Relaxed structures: ZrC

Films of ZrC with (001) faces were cut to different thicknesses. Each has the bulk's composition, and bare surfaces. The in-plane lattice was held at the bulk's, and all atoms relaxed.

The (001) surface of ZrC (Fm-3m), 7.0 Å film, relaxed in r2SCAN (VASP):
6
Lattice="3.3327 0 0 0 3.3327 0 0 0 17.6679" pbc="T T F"
C 0 0 6.519
Zr 1.666 1.666 6.568
Zr 0 0 8.834
C 1.666 1.666 8.834
C 0 0 11.149
Zr 1.666 1.666 11.1

The (001) surface of ZrC (Fm-3m), 9.3 Å film, relaxed in r2SCAN (VASP):
8
Lattice="3.3327 0 0 0 3.3327 0 0 0 20.0019" pbc="T T F"
C 0 0 6.495
Zr 1.666 1.666 6.553
Zr 0 0 8.837
C 1.666 1.666 8.81
C 0 0 11.192
Zr 1.666 1.666 11.165
Zr 0 0 13.448
C 1.666 1.666 13.507

The (001) surface of ZrC (Fm-3m), 11.7 Å film, relaxed in r2SCAN (VASP):
10
Lattice="3.3327 0 0 0 3.3327 0 0 0 22.3358" pbc="T T F"
C 0 0 6.48
Zr 1.666 1.666 6.54
Zr 0 0 8.826
C 1.666 1.666 8.791
C 0 0 11.168
Zr 1.666 1.666 11.168
Zr 0 0 13.51
C 1.666 1.666 13.545
Zr 1.666 1.666 15.796
C 0 0 15.856

The (001) surface of ZrC (Fm-3m), 14.0 Å film, relaxed in r2SCAN (VASP):
12
Lattice="3.3327 0 0 0 3.3327 0 0 0 24.6698" pbc="T T F"
C 0 0 6.469
Zr 1.666 1.666 6.537
Zr 0 0 8.824
C 1.666 1.666 8.783
C 0 0 11.148
Zr 1.666 1.666 11.161
Zr 0 0 13.509
C 1.666 1.666 13.521
Zr 1.666 1.666 15.846
C 0 0 15.887
Zr 0 0 18.133
C 1.666 1.666 18.201
